Relaxed structures: ScIn4N5

In ScIn4N5, one In atom in 12 (site 4 of 4) was replaced by Al, Si or Sn. All runs used one cell of 30 atoms, in which the atoms and the lattice relaxed.

ScIn4N5 (Cm), relaxed in r2SCAN+D3(BJ):
{"group": "Cm", "cell": {"a": 11.621, "b": 3.513, "c": 8.578, "beta": 119.63}, "sites": [["In", "2a", 0.0984, 0.5, 0.3969], ["In", "2a", 0.2024, 0, 0.8018], ["In", "2a", 0.2987, 0.5, 0.1987], ["In", "2a", 0.4011, 0, 0.6036], ["N", "2a", 0.1012, 0.5, 0.6496], ["N", "2a", 0.1942, 0, 0.0483], ["N", "2a", 0.3008, 0.5, 0.4513], ["N", "2a", 0.4057, 0, 0.859], ["N", "2a", 0.4983, 0.5, 0.2421], ["Sc", "2a", 0.4991, 0.5, 0.9986]]}

Al substituting for In (site 4 of 4) in ScIn4N5 (Cm), 1 in 12, relaxed in r2SCAN:
30
Lattice="-5.7745 -5.2369 0.0044 -5.7745 5.2369 0.0044 4.2052 0 -7.4189" pbc="T T T"
Sc -1.563 -1.725 -7.381
Sc 4.19 0 -7.406
Sc -1.563 1.725 -7.381
N 0.499 -1.758 -7.064
N -5.295 0 -7.067
N 0.499 1.758 -7.064
In -4.668 -1.722 -5.932
In 0.989 0 -5.906
In -4.668 1.722 -5.932
N 3.13 0 -5.596
N -2.537 -1.559 -5.5
N -2.537 1.559 -5.5
In -2.104 -3.446 -4.481
Al -2.104 0 -4.455
In -2.104 3.446 -4.481
N -5.764 -1.752 -4.079
N -0.217 0 -4.092
N -5.764 1.752 -4.079
In -5.2 0 -2.971
In -5.303 -3.518 -2.942
In -5.303 3.518 -2.942
N -3.032 0 -2.775
N -3.168 -3.499 -2.617
N -3.168 3.499 -2.617
In -2.615 -1.726 -1.516
In -8.361 0 -1.486
In -2.615 1.726 -1.516
N -6.227 0 -1.059
N -6.286 -3.475 -1.009
N -6.286 3.475 -1.009

Al substituting for In (site 4 of 4) in ScIn4N5 (Cm), 1 in 12, relaxed in PBEsol:
30
Lattice="-5.757 -5.2222 0.0044 -5.757 5.2222 0.0044 4.1925 0 -7.3966" pbc="T T T"
Sc -1.56 -1.722 -7.36
Sc 4.176 0 -7.386
Sc -1.56 1.722 -7.36
N 0.492 -1.755 -7.044
N -5.284 0 -7.048
N 0.492 1.755 -7.044
In -4.655 -1.717 -5.916
In 0.983 0 -5.89
In -4.655 1.717 -5.916
N 3.119 0 -5.586
N -2.529 -1.559 -5.49
N -2.529 1.559 -5.49
In -2.097 -3.438 -4.472
In -2.097 3.438 -4.472
Al -2.099 0 -4.442
N -5.746 -1.747 -4.065
N -0.211 0 -4.077
N -5.746 1.747 -4.065
In -5.185 0 -2.957
In -5.285 -3.508 -2.93
In -5.285 3.508 -2.93
N -3.025 0 -2.759
N -3.155 -3.49 -2.609
N -3.155 3.49 -2.609
In -2.605 -1.722 -1.508
In -8.333 0 -1.48
In -2.605 1.722 -1.508
N -6.265 -3.466 -1.001
N -6.207 0 -1.049
N -6.265 3.466 -1.001

Al substituting for In (site 4 of 4) in ScIn4N5 (Cm), 1 in 12, relaxed in r2SCAN+D3(BJ):
30
Lattice="-5.7564 -5.2209 0.0046 -5.7564 5.2209 0.0046 4.1923 0 -7.3951" pbc="T T T"
Sc -1.558 -1.72 -7.357
Sc 4.177 0 -7.382
Sc -1.558 1.72 -7.357
N 0.498 -1.753 -7.041
N -5.278 0 -7.045
N 0.498 1.753 -7.041
In -4.652 -1.717 -5.913
In 0.985 0 -5.886
In -4.652 1.717 -5.913
N 3.119 0 -5.578
N -2.528 -1.554 -5.481
N -2.528 1.554 -5.481
In -2.097 -3.435 -4.468
In -2.097 3.435 -4.468
Al -2.097 0 -4.441
N -5.746 -1.747 -4.066
N -0.217 0 -4.078
N -5.746 1.747 -4.066
In -5.183 0 -2.961
In -5.287 -3.507 -2.932
In -5.287 3.507 -2.932
N -3.022 0 -2.766
N -3.158 -3.489 -2.609
N -3.158 3.489 -2.609
In -2.607 -1.721 -1.511
In -8.333 0 -1.481
In -2.607 1.721 -1.511
N -6.207 0 -1.056
N -6.267 -3.464 -1.005
N -6.267 3.464 -1.005

Al substituting for In (site 4 of 4) in ScIn4N5 (Cm), 1 in 12, relaxed in HSE06:
30
Lattice="-5.7601 -5.2243 0.0051 -5.7601 5.2243 0.0051 4.1958 0 -7.4015" pbc="T T T"
Sc -1.557 -1.721 -7.364
Sc 4.181 0 -7.388
Sc -1.557 1.721 -7.364
N 0.502 -1.754 -7.047
N -5.278 0 -7.048
N 0.502 1.754 -7.047
In -4.658 -1.717 -5.916
In 0.989 0 -5.894
In -4.658 1.717 -5.916
N 3.124 0 -5.581
N -2.533 -1.562 -5.487
N -2.533 1.562 -5.487
In -2.098 -3.439 -4.467
In -2.098 3.439 -4.467
Al -2.097 0 -4.443
N -5.75 -1.747 -4.068
N -0.207 0 -4.082
N -5.75 1.747 -4.068
In -5.187 0 -2.965
In -5.289 -3.507 -2.936
In -5.289 3.507 -2.936
N -3.028 0 -2.761
N -3.16 -3.491 -2.609
N -3.16 3.491 -2.609
In -2.608 -1.724 -1.512
In -8.343 0 -1.481
In -2.608 1.724 -1.512
N -6.215 0 -1.059
N -6.27 -3.467 -1.009
N -6.27 3.467 -1.009

Si substituting for In (site 4 of 4) in ScIn4N5 (Cm), 1 in 12, relaxed in r2SCAN:
30
Lattice="-5.7651 -5.2326 0.0076 -5.7651 5.2326 0.0076 4.2025 0 -7.4131" pbc="T T T"
Sc -1.545 -1.712 -7.357
Sc 4.188 0 -7.392
Sc -1.545 1.712 -7.357
N 0.511 -1.76 -7.068
N -5.276 0 -7.061
N 0.511 1.76 -7.068
In -4.654 -1.71 -5.921
In 0.974 0 -5.903
In -4.654 1.71 -5.921
N 3.109 0 -5.594
N -2.493 -1.447 -5.423
N -2.493 1.447 -5.423
In -2.098 -3.443 -4.469
In -2.098 3.443 -4.469
Si -2.095 0 -4.448
N -5.75 -1.756 -4.076
N -0.337 0 -4.104
N -5.75 1.756 -4.076
In -5.184 0 -2.985
In -5.315 -3.513 -2.928
N -2.963 0 -2.88
In -5.315 3.513 -2.928
N -3.179 -3.504 -2.624
N -3.179 3.504 -2.624
In -2.608 -1.736 -1.532
In -8.337 0 -1.486
In -2.608 1.736 -1.532
N -6.183 0 -1.051
N -6.282 -3.462 -0.982
N -6.282 3.462 -0.982

Si substituting for In (site 4 of 4) in ScIn4N5 (Cm), 1 in 12, relaxed in PBEsol:
30
Lattice="-5.7463 -5.2172 0.0075 -5.7463 5.2172 0.0075 4.1888 0 -7.3904" pbc="T T T"
Sc 4.172 0 -7.372
Sc -1.543 -1.709 -7.334
Sc -1.543 1.709 -7.334
N 0.503 -1.758 -7.047
N -5.264 0 -7.043
N 0.503 1.758 -7.047
In -4.639 -1.705 -5.906
In 0.965 0 -5.888
In -4.639 1.705 -5.906
N 3.096 0 -5.584
N -2.485 -1.447 -5.413
N -2.485 1.447 -5.413
In -2.091 -3.435 -4.46
In -2.091 3.435 -4.46
Si -2.089 0 -4.433
N -5.73 -1.751 -4.063
N -0.329 0 -4.088
N -5.73 1.751 -4.063
In -5.168 0 -2.971
In -5.295 -3.503 -2.916
N -2.957 0 -2.862
In -5.295 3.503 -2.916
N -3.166 -3.494 -2.617
N -3.166 3.494 -2.617
In -2.598 -1.732 -1.525
In -8.305 0 -1.48
In -2.598 1.732 -1.525
N -6.259 -3.452 -0.974
N -6.159 0 -1.041
N -6.259 3.452 -0.974

Si substituting for In (site 4 of 4) in ScIn4N5 (Cm), 1 in 12, relaxed in r2SCAN+D3(BJ):
30
Lattice="-5.7467 -5.2162 0.0078 -5.7467 5.2162 0.0078 4.1894 0 -7.3889" pbc="T T T"
Sc 4.175 0 -7.368
Sc -1.54 -1.707 -7.332
Sc -1.54 1.707 -7.332
N 0.51 -1.755 -7.044
N -5.257 0 -7.038
N 0.51 1.755 -7.044
In -4.637 -1.706 -5.902
In 0.97 0 -5.882
In -4.637 1.706 -5.902
N 3.098 0 -5.575
N -2.485 -1.443 -5.405
N -2.485 1.443 -5.405
In -2.091 -3.432 -4.456
In -2.091 3.432 -4.456
Si -2.088 0 -4.433
N -5.731 -1.752 -4.063
N -0.335 0 -4.089
N -5.731 1.752 -4.063
In -5.167 0 -2.974
In -5.297 -3.503 -2.918
N -2.955 0 -2.87
In -5.297 3.503 -2.918
N -3.169 -3.493 -2.616
N -3.169 3.493 -2.616
In -2.601 -1.73 -1.527
In -8.308 0 -1.481
In -2.601 1.73 -1.527
N -6.263 -3.451 -0.978
N -6.162 0 -1.048
N -6.263 3.451 -0.978

Si substituting for In (site 4 of 4) in ScIn4N5 (Cm), 1 in 12, relaxed in HSE06:
30
Lattice="-5.7519 -5.2166 0.0039 -5.7519 5.2166 0.0039 4.1882 0 -7.3998" pbc="T T T"
Sc -1.545 -1.706 -7.35
Sc 4.175 0 -7.38
Sc -1.545 1.706 -7.35
N 0.508 -1.754 -7.058
N -5.263 0 -7.052
N 0.508 1.754 -7.058
In -4.651 -1.705 -5.914
In 0.969 0 -5.895
In -4.651 1.705 -5.914
N 3.099 0 -5.582
N -2.496 -1.448 -5.418
N -2.496 1.448 -5.418
In -2.097 -3.435 -4.456
In -2.097 3.435 -4.456
Si -2.096 0 -4.443
N -5.741 -1.751 -4.074
N -0.337 0 -4.1
N -5.741 1.751 -4.074
In -5.176 0 -2.987
In -5.303 -3.502 -2.931
N -2.961 0 -2.872
In -5.303 3.502 -2.931
N -3.173 -3.492 -2.619
N -3.173 3.492 -2.619
In -2.6 -1.732 -1.531
In -8.32 0 -1.489
In -2.6 1.732 -1.531
N -6.169 0 -1.057
N -6.267 -3.452 -0.989
N -6.267 3.452 -0.989

Sn substituting for In (site 4 of 4) in ScIn4N5 (Cm), 1 in 12, relaxed in r2SCAN:
30
Lattice="-5.8317 -5.292 0.0066 -5.8317 5.292 0.0066 4.2497 0 -7.5004" pbc="T T T"
N 0.484 -1.766 -7.143
N -5.354 0 -7.134
N 0.484 1.766 -7.143
In -4.784 -1.757 -6.004
In 1.053 0 -6.017
In -4.784 1.757 -6.004
N 3.19 0 -5.689
N -2.611 -1.698 -5.637
N -2.611 1.698 -5.637
In -2.12 -3.536 -4.511
Sn -2.122 0 -4.508
In -2.12 3.536 -4.511
N -5.823 -1.767 -4.11
N -0.063 0 -4.122
N -5.823 1.767 -4.11
In -5.308 -3.519 -2.957
In -5.309 0 -2.979
In -5.308 3.519 -2.957
N -3.129 0 -2.676
N -3.171 -3.535 -2.631
N -3.171 3.535 -2.631
In -2.623 -1.782 -1.489
In -8.456 0 -1.479
In -2.623 1.782 -1.489
N -6.332 -3.52 -1.032
N -6.31 0 -1.045
N -6.332 3.52 -1.032
Sc -5.824 -1.759 -0.005
Sc -0.005 0 -0.007
Sc -5.824 1.759 -0.005

Sn substituting for In (site 4 of 4) in ScIn4N5 (Cm), 1 in 12, relaxed in PBEsol:
30
Lattice="-5.8131 -5.2759 0.0075 -5.8131 5.2759 0.0075 4.2374 0 -7.4757" pbc="T T T"
N 0.478 -1.761 -7.121
N -5.341 0 -7.111
N 0.478 1.761 -7.121
In -4.769 -1.752 -5.984
In 1.049 0 -5.999
In -4.769 1.752 -5.984
N 3.181 0 -5.677
N -2.602 -1.697 -5.625
N -2.602 1.697 -5.625
In -2.112 -3.525 -4.499
Sn -2.116 0 -4.492
In -2.112 3.525 -4.499
N -5.803 -1.762 -4.094
N -0.056 0 -4.106
N -5.803 1.762 -4.094
In -5.292 0 -2.964
In -5.29 -3.508 -2.943
In -5.29 3.508 -2.943
N -3.12 0 -2.659
N -3.159 -3.525 -2.622
N -3.159 3.525 -2.622
In -2.612 -1.777 -1.482
In -8.426 0 -1.471
In -2.612 1.777 -1.482
N -6.309 -3.51 -1.023
N -6.288 0 -1.034
N -6.309 3.51 -1.023
Sc -5.807 -1.754 -0.005
Sc -0.006 0 -0.008
Sc -5.807 1.754 -0.005

Sn substituting for In (site 4 of 4) in ScIn4N5 (Cm), 1 in 12, relaxed in r2SCAN+D3(BJ):
30
Lattice="-5.8131 -5.2757 0.0069 -5.8131 5.2757 0.0069 4.2366 0 -7.4763" pbc="T T T"
N 0.482 -1.76 -7.12
N -5.336 0 -7.11
N 0.482 1.76 -7.12
In -4.768 -1.752 -5.984
In 1.05 0 -5.997
In -4.768 1.752 -5.984
N 3.18 0 -5.671
N -2.603 -1.694 -5.619
N -2.603 1.694 -5.619
In -2.113 -3.525 -4.498
Sn -2.116 0 -4.493
In -2.113 3.525 -4.498
N -5.804 -1.762 -4.096
N -0.062 0 -4.108
N -5.804 1.762 -4.096
In -5.292 0 -2.968
In -5.291 -3.509 -2.947
In -5.291 3.509 -2.947
N -3.119 0 -2.666
N -3.161 -3.525 -2.623
N -3.161 3.525 -2.623
In -2.615 -1.776 -1.484
In -8.429 0 -1.474
In -2.615 1.776 -1.484
N -6.312 -3.51 -1.029
N -6.29 0 -1.041
N -6.312 3.51 -1.029
Sc -5.806 -1.754 -0.005
Sc -0.005 0 -0.007
Sc -5.806 1.754 -0.005

Sn substituting for In (site 4 of 4) in ScIn4N5 (Cm), 1 in 12, relaxed in HSE06:
30
Lattice="-5.8171 -5.2753 0.003 -5.8171 5.2753 0.003 4.2344 0 -7.4854" pbc="T T T"
N 0.482 -1.761 -7.131
N -5.343 0 -7.124
N 0.482 1.761 -7.131
In -4.776 -1.751 -5.995
In 1.048 0 -6.006
In -4.776 1.751 -5.995
N 3.179 0 -5.673
N -2.609 -1.691 -5.626
N -2.609 1.691 -5.626
In -2.118 -3.524 -4.502
Sn -2.119 0 -4.499
In -2.118 3.524 -4.502
N -5.812 -1.761 -4.107
N -0.066 0 -4.116
N -5.812 1.761 -4.107
In -5.297 -3.507 -2.959
In -5.297 0 -2.98
In -5.297 3.507 -2.959
N -3.122 0 -2.675
N -3.166 -3.525 -2.628
N -3.166 3.525 -2.628
In -2.618 -1.777 -1.491
In -8.438 0 -1.482
In -2.618 1.777 -1.491
N -6.297 0 -1.052
N -6.317 -3.508 -1.038
N -6.317 3.508 -1.038
Sc -5.808 -1.752 -0.009
Sc -0.005 0 -0.006
Sc -5.808 1.752 -0.009
